Magnetic moments of Ti3RuFe2Ge3 (Ima2)

The starting structure is that of TiRuGe (Ima2), with the Ru on one of its sites replaced by Fe.

VASP relaxed the atoms and the lattice in PBE, with PBE PAW potentials (Ti_pv, Fe_pv, Ge_d, Ru_pv), a 520 eV cutoff, Gaussian smearing of 0.1 eV and 5×5×5 k-points along the computed cell's own vectors. The spins are collinear and spin–orbit coupling is left out, so no moment has an orbital part. An atom's moment is the part within a sphere round it, so the atoms' moments needn't add up to the cell's.

Computing times, on virtual CPUs of a shared Intel Xeon server
Method | k-points | Work | Runs | Total CPU time
PBE (VASP) | 5×5×5 | 1 cell of 18 atoms, relaxed | 5 | 3.8 h
A total includes any relaxation, mostly from another method's geometry, and further runs for band edges, spin states, other properties or references, whose cells and meshes can differ.

The PBE formation energy is against the pure elements, each relaxed by the same method, and has no fitted corrections. In a test on known compounds, such values lay typically 0.05 eV per atom from measured enthalpies, and over 0.18 in one case of ten. It doesn't show whether the crystal is stable against other compounds.

The crystal is orthorhombic (Ima2). Its 18-atom cell in extended XYZ format, in Å:
18
Lattice="-3.5475 5.4989 3.2537 3.5475 -5.4989 3.2537 3.5475 5.4989 -3.2537" pbc="T T T"
Ti 1.774 2.128 1.321
Ti 5.321 -2.128 1.321
Ti 1.774 -2.5 1.58
Ti 5.321 2.5 1.58
Ti 1.774 -0.014 3.81
Ti 1.774 5.513 0.557
Fe 0.29 4.134 2.443
Fe -0.29 6.864 2.443
Fe 3.258 4.134 2.443
Fe 0.29 1.365 5.697
Ge -1.774 5.086 3.125
Ge 5.321 0.413 -0.129
Ge 0.051 1.876 3.321
Ge 3.496 3.623 0.067
Ge -0.051 7.375 0.067
Ge 0.051 3.623 0.067
Ru 0 0 1.601
Ru 3.547 0 1.601

Spin moments in μB, in the same order of atoms:
PBE: 0.00 0.00 0.00 0.00 0.00 0.00 0.00 0.00 0.00 0.00 0.00 0.00 0.00 0.00 0.00 0.00 0.00 0.00

Net spin moment of the 18-atom cell: PBE gives 0.00 μB
Formation energy: PBE gives −0.577 eV/atom
Volume: PBE gives 14.10 Å³ per atom

In PBE the state given has no atom with a moment of 0.1 μB or more, and no gap or one of under 0.1 eV. Its spins started with sizes of 3 μB on Fe. The crystal was first relaxed from a start with parallel spins, and two other patterns of signs were then tried at that geometry. Both ended with much the same moments as the first. An order that wasn't tried may lie lower. The relaxation kept the symmetry of the atoms and their starting spins. Any distortions of under 0.02 Å were then averaged out.